MoMnSe4 (C2/m)

This crystal was modelled from CrMnSe4 (C2/m) by replacing Cr by Mo.

Method
Structure relaxed by rev-vdW-DF2 in the program VASP. Also run on that structure: r2SCAN+rVV10 (VASP).

Computing times, on virtual CPUs of a shared Intel Xeon server
Method | k-points | One run
rev-vdW-DF2 (VASP) | 11×7×11 | not given
r2SCAN+rVV10 (VASP) | 11×7×11 | not given
PBEsol+DMFT (w2dynamics) | 10×6×10 | 20 min on 8 CPUs
One run is the wall time to compute the 6-atom cell from scratch, at fixed geometry with those k-points, plus any analysis of its bands, orbitals and charges, which differs between methods. DMFT's k-points and times are for primitive cells, which can have fewer atoms, and one run covers its bands and all the iterations of its loop.

A machine-learned potential finds that this structure, once disturbed, distorts and gains at least 76 meV per atom. The formation energy's elemental references include antiferromagnetic fcc Mn. The density of states is a broadened average over interpolated bands, and can be 20% or more from the value at the Fermi level itself. The spins were started parallel, and another order may lie lower.

Structure
data_MoMnSe4
_symmetry_space_group_name_H-M 'C2/m'
_symmetry_Int_Tables_number 12
_cell_length_a 13.535
_cell_length_b 3.376
_cell_length_c 5.873
_cell_angle_alpha 90
_cell_angle_beta 115.27
_cell_angle_gamma 90
loop_
_atom_site_label
_atom_site_fract_x
_atom_site_fract_y
_atom_site_fract_z
Mo1 0 0.5 0.5
Mn1 0 0 0
Se1 0.1297 0 0.448
Se2 0.3739 0 0.0328

Properties
Property | Method and value
Formation energy (eV/atom) | rev-vdW-DF2 gives −0.399
Spin moment per atom (μB) | rev-vdW-DF2 gives 0.31, r2SCAN+rVV10 gives 0.65
Volume per atom (Å³) | rev-vdW-DF2 gives 20.23
Density of states at E_F (states/eV per atom) | rev-vdW-DF2 gives 0.63, r2SCAN+rVV10 gives 0.51

It has no band gap in rev-vdW-DF2, and the states at the Fermi level are mainly Mo d and Mn d. Dynamical mean-field theory (PBEsol+DMFT in w2dynamics; U = 6 eV and J = 0.76 eV on Mn d; U = 3.2 eV and J = 0.53 eV on Mo d; a static U of 3 eV on Se p) describes the paramagnet at 600 K. Such results depend on U and J, and some true Mott insulators stay metals. The paramagnet is a bad metal, in which d electrons of Mn scatter too strongly to form quasiparticles, so it has no mass enhancement. It has unscreened d moments of up to 2.8 μB.